Relaxed structures: HgTl

Films of HgTl with (110) faces were cut to different thicknesses. Each has the bulk's composition, and bare surfaces. The in-plane lattice was held at the bulk's, and all atoms relaxed.

HgTl (Pm-3m), relaxed in r2SCAN (our DFT code):
{"group": "Pm-3m", "cell": {"a": 3.83}, "sites": [["Hg", "1a", 0, 0, 0], ["Tl", "1b", 0.5, 0.5, 0.5]]}

HgTl (Pm-3m), relaxed in SG4 (VASP):
{"group": "Pm-3m", "cell": {"a": 3.743}, "sites": [["Hg", "1a", 0, 0, 0], ["Tl", "1b", 0.5, 0.5, 0.5]]}

HgTl (Pm-3m), relaxed in r2SCAN+SOC (our DFT code):
{"group": "Pm-3m", "cell": {"a": 3.801}, "sites": [["Hg", "1a", 0, 0, 0], ["Tl", "1b", 0.5, 0.5, 0.5]]}

HgTl (Pm-3m), relaxed in vdW-DF (SIESTA):
{"group": "Pm-3m", "cell": {"a": 3.966}, "sites": [["Hg", "1a", 0, 0, 0], ["Tl", "1b", 0.5, 0.5, 0.5]]}

The (110) surface of HgTl (Pm-3m), 5.3 Å film, relaxed in r2SCAN (our DFT code):
4
Lattice="3.83 0 0 0 5.4164 0 0 0 15.6501" pbc="T T F"
Tl 1.915 0 6.408
Hg 0 2.708 6.391
Tl 1.915 2.708 9.242
Hg 0 0 9.26

The (110) surface of HgTl (Pm-3m), 5.3 Å film, relaxed in PBEsol (our DFT code):
4
Lattice="3.7478 0 0 0 5.3002 0 0 0 15.6501" pbc="T T F"
Tl 1.874 0 6.429
Hg 0 2.65 6.428
Hg 0 0 9.222
Tl 1.874 2.65 9.221

The (110) surface of HgTl (Pm-3m), 5.3 Å film, relaxed in SG4 (VASP):
4
Lattice="3.7429 0 0 0 5.2933 0 0 0 15.6501" pbc="T T F"
Tl 1.871 0 6.43
Hg 0 2.647 6.426
Hg 0 0 9.224
Tl 1.871 2.647 9.22

The (110) surface of HgTl (Pm-3m), 5.3 Å film, relaxed in r2SCAN+SOC (our DFT code):
4
Lattice="3.8013 0 0 0 5.3758 0 0 0 15.6501" pbc="T T F"
Tl 1.901 0 6.414
Hg 0 2.688 6.406
Hg 0 0 9.244
Tl 1.901 2.688 9.237

The (110) surface of HgTl (Pm-3m), 5.3 Å film, relaxed in vdW-DF (SIESTA):
4
Lattice="3.9659 0 0 0 5.6086 0 0 0 15.6501" pbc="T T F"
Tl 1.983 0 6.263
Hg 0 2.804 6.368
Hg 0 0 9.282
Tl 1.983 2.804 9.387

The (110) surface of HgTl (Pm-3m), 8.0 Å film, relaxed in r2SCAN (our DFT code):
6
Lattice="3.83 0 0 0 5.4164 0 0 0 18.3002" pbc="T T F"
Hg 0 2.708 6.383
Tl 1.915 0 6.507
Hg 0 0 9.15
Tl 1.915 2.708 9.15
Tl 1.915 0 11.793
Hg 0 2.708 11.917

The (110) surface of HgTl (Pm-3m), 8.0 Å film, relaxed in PBEsol (our DFT code):
6
Lattice="3.7478 0 0 0 5.3002 0 0 0 18.3002" pbc="T T F"
Tl 1.874 0 6.519
Hg 0 2.65 6.458
Hg 0 0 9.15
Tl 1.874 2.65 9.15
Tl 1.874 0 11.781
Hg 0 2.65 11.842

The (110) surface of HgTl (Pm-3m), 8.0 Å film, relaxed in SG4 (VASP):
6
Lattice="3.7429 0 0 0 5.2933 0 0 0 18.3002" pbc="T T F"
Tl 1.871 0 6.52
Hg 0 2.647 6.458
Hg 0 0 9.15
Tl 1.871 2.647 9.15
Tl 1.871 0 11.78
Hg 0 2.647 11.842

The (110) surface of HgTl (Pm-3m), 8.0 Å film, relaxed in r2SCAN+SOC (our DFT code):
6
Lattice="3.8013 0 0 0 5.3758 0 0 0 18.3002" pbc="T T F"
Hg 0 2.688 6.412
Tl 1.901 0 6.501
Hg 0 0 9.15
Tl 1.901 2.688 9.15
Tl 1.901 0 11.799
Hg 0 2.688 11.888

The (110) surface of HgTl (Pm-3m), 8.0 Å film, relaxed in vdW-DF (SIESTA):
6
Lattice="3.9659 0 0 0 5.6086 0 0 0 18.3002" pbc="T T F"
Tl 1.983 0 6.228
Hg 0 2.804 6.298
Hg 0 0 9.15
Tl 1.983 2.804 9.15
Hg 0 2.804 12.002
Tl 1.983 0 12.072

The (110) surface of HgTl (Pm-3m), 10.6 Å film, relaxed in r2SCAN (our DFT code):
8
Lattice="3.83 0 0 0 5.4164 0 0 0 20.9502" pbc="T T F"
Hg 0 2.708 6.365
Tl 1.915 0 6.555
Hg 0 0 9.159
Tl 1.915 2.708 9.203
Tl 1.915 0 11.747
Hg 0 2.708 11.792
Tl 1.915 2.708 14.395
Hg 0 0 14.585

The (110) surface of HgTl (Pm-3m), 10.6 Å film, relaxed in PBEsol (our DFT code):
8
Lattice="3.7478 0 0 0 5.3002 0 0 0 20.9502" pbc="T T F"
Hg 0 2.65 6.469
Tl 1.874 0 6.579
Hg 0 0 9.18
Tl 1.874 2.65 9.206
Tl 1.874 0 11.745
Hg 0 2.65 11.77
Tl 1.874 2.65 14.372
Hg 0 0 14.481

The (110) surface of HgTl (Pm-3m), 10.6 Å film, relaxed in SG4 (VASP):
8
Lattice="3.7429 0 0 0 5.2933 0 0 0 20.9502" pbc="T T F"
Hg 0 2.647 6.469
Tl 1.871 0 6.577
Hg 0 0 9.186
Tl 1.871 2.647 9.199
Tl 1.871 0 11.752
Hg 0 2.647 11.764
Tl 1.871 2.647 14.373
Hg 0 0 14.481

The (110) surface of HgTl (Pm-3m), 10.6 Å film, relaxed in r2SCAN+SOC (our DFT code):
8
Lattice="3.8013 0 0 0 5.3758 0 0 0 20.9502" pbc="T T F"
Hg 0 2.688 6.391
Tl 1.901 0 6.563
Hg 0 0 9.163
Tl 1.901 2.688 9.209
Tl 1.901 0 11.742
Hg 0 2.688 11.787
Tl 1.901 2.688 14.387
Hg 0 0 14.559

The (110) surface of HgTl (Pm-3m), 10.6 Å film, relaxed in vdW-DF (SIESTA):
8
Lattice="3.9659 0 0 0 5.6086 0 0 0 20.9502" pbc="T T F"
Tl 1.983 0 6.155
Hg 0 2.804 6.296
Hg 0 0 8.962
Tl 1.983 2.804 9.211
Tl 1.983 0 11.739
Hg 0 2.804 11.988
Hg 0 0 14.655
Tl 1.983 2.804 14.795

The (110) surface of HgTl (Pm-3m), 13.3 Å film, relaxed in r2SCAN (our DFT code):
10
Lattice="3.83 0 0 0 5.4164 0 0 0 23.6003" pbc="T T F"
Hg 0 2.708 6.412
Tl 1.915 0 6.471
Hg 0 0 9.101
Tl 1.915 2.708 9.23
Tl 1.915 0 11.8
Hg 0 2.708 11.8
Tl 1.915 2.708 14.371
Hg 0 0 14.499
Tl 1.915 0 17.129
Hg 0 2.708 17.189

The (110) surface of HgTl (Pm-3m), 13.3 Å film, relaxed in PBEsol (our DFT code):
10
Lattice="3.7478 0 0 0 5.3002 0 0 0 23.6003" pbc="T T F"
Tl 1.874 0 6.527
Hg 0 2.65 6.522
Hg 0 0 9.148
Tl 1.874 2.65 9.252
Tl 1.874 0 11.8
Hg 0 2.65 11.8
Tl 1.874 2.65 14.348
Hg 0 0 14.452
Tl 1.874 0 17.073
Hg 0 2.65 17.078

The (110) surface of HgTl (Pm-3m), 13.3 Å film, relaxed in SG4 (VASP):
10
Lattice="3.7429 0 0 0 5.2933 0 0 0 23.6003" pbc="T T F"
Tl 1.871 0 6.54
Hg 0 2.647 6.527
Hg 0 0 9.162
Tl 1.871 2.647 9.252
Tl 1.871 0 11.8
Hg 0 2.647 11.8
Tl 1.871 2.647 14.349
Hg 0 0 14.438
Tl 1.871 0 17.061
Hg 0 2.647 17.073

The (110) surface of HgTl (Pm-3m), 13.3 Å film, relaxed in r2SCAN+SOC (our DFT code):
10
Lattice="3.8013 0 0 0 5.3758 0 0 0 23.6003" pbc="T T F"
Hg 0 2.688 6.426
Tl 1.901 0 6.5
Hg 0 0 9.119
Tl 1.901 2.688 9.246
Tl 1.901 0 11.8
Hg 0 2.688 11.8
Tl 1.901 2.688 14.354
Hg 0 0 14.482
Tl 1.901 0 17.1
Hg 0 2.688 17.174

The (110) surface of HgTl (Pm-3m), 13.3 Å film, relaxed in vdW-DF (SIESTA):
10
Lattice="3.9659 0 0 0 5.6086 0 0 0 23.6003" pbc="T T F"
Tl 1.983 0 6.082
Hg 0 2.804 6.291
Hg 0 0 8.905
Tl 1.983 2.804 9.152
Tl 1.983 0 11.8
Hg 0 2.804 11.8
Tl 1.983 2.804 14.448
Hg 0 0 14.695
Hg 0 2.804 17.309
Tl 1.983 0 17.518
